Relaxed structures: GaBiO

In GaBiO, every O atom was replaced by C, N, S or Se. Each began in the structure of GaBiO, and the atoms and the lattice relaxed within its symmetry.

GaBiO (R-3m), unstable to distortion according to a learned potential, relaxed in r2SCAN+rVV10 (VASP):
{"group": "R-3m", "cell": {"a": 3.32, "c": 34.161}, "sites": [["Bi", "6c", 0, 0, 0.1153], ["Ga", "6c", 0, 0, 0.2932], ["O", "6c", 0, 0, 0.358]]}

GaBiO (R-3m), unstable to distortion according to a learned potential, relaxed in rev-vdW-DF2 (VASP):
{"group": "R-3m", "cell": {"a": 3.371, "c": 33.763}, "sites": [["Bi", "6c", 0, 0, 0.1184], ["Ga", "6c", 0, 0, 0.293], ["O", "6c", 0, 0, 0.3584]]}

GaBiC (R-3m), unstable to distortion according to a learned potential, relaxed in rev-vdW-DF2 (VASP):
{"group": "R-3m", "cell": {"a": 3.452, "c": 31.667}, "sites": [["Bi", "6c", 0, 0, 0.1214], ["C", "6c", 0, 0, 0.3747], ["Ga", "6c", 0, 0, 0.2984]]}

GaBiN (R-3m), unstable to distortion according to a learned potential, relaxed in rev-vdW-DF2 (VASP):
{"group": "R-3m", "cell": {"a": 3.339, "c": 35.586}, "sites": [["Bi", "6c", 0, 0, 0.1271], ["Ga", "6c", 0, 0, 0.3019], ["N", "6c", 0, 0, 0.3657]]}

GaBiS (R-3m), unstable to distortion according to a learned potential, relaxed in rev-vdW-DF2 (VASP):
{"group": "R-3m", "cell": {"a": 3.519, "c": 40.771}, "sites": [["Bi", "6c", 0, 0, 0.127], ["Ga", "6c", 0, 0, 0.2669], ["S", "6c", 0, 0, 0.3711]]}

GaBiSe (R-3m), relaxed in rev-vdW-DF2 (VASP):
{"group": "R-3m", "cell": {"a": 3.781, "c": 37.808}, "sites": [["Bi", "6c", 0, 0, 0.1351], ["Ga", "6c", 0, 0, 0.2605], ["Se", "6c", 0, 0, 0.3733]]}

GaBiC (R-3m), held on the lattice of GaBiO, relaxed in r2SCAN+rVV10 (VASP):
{"group": "R-3m", "cell": {"a": 3.32, "c": 34.166}, "sites": [["Bi", "6c", 0, 0, 0.1228], ["C", "6c", 0, 0, 0.3709], ["Ga", "6c", 0, 0, 0.3003]]}

GaBiC (R-3m), held on the lattice of GaBiO, relaxed in rev-vdW-DF2 (VASP):
{"group": "R-3m", "cell": {"a": 3.371, "c": 33.763}, "sites": [["Bi", "6c", 0, 0, 0.1221], ["C", "6c", 0, 0, 0.3718], ["Ga", "6c", 0, 0, 0.2993]]}
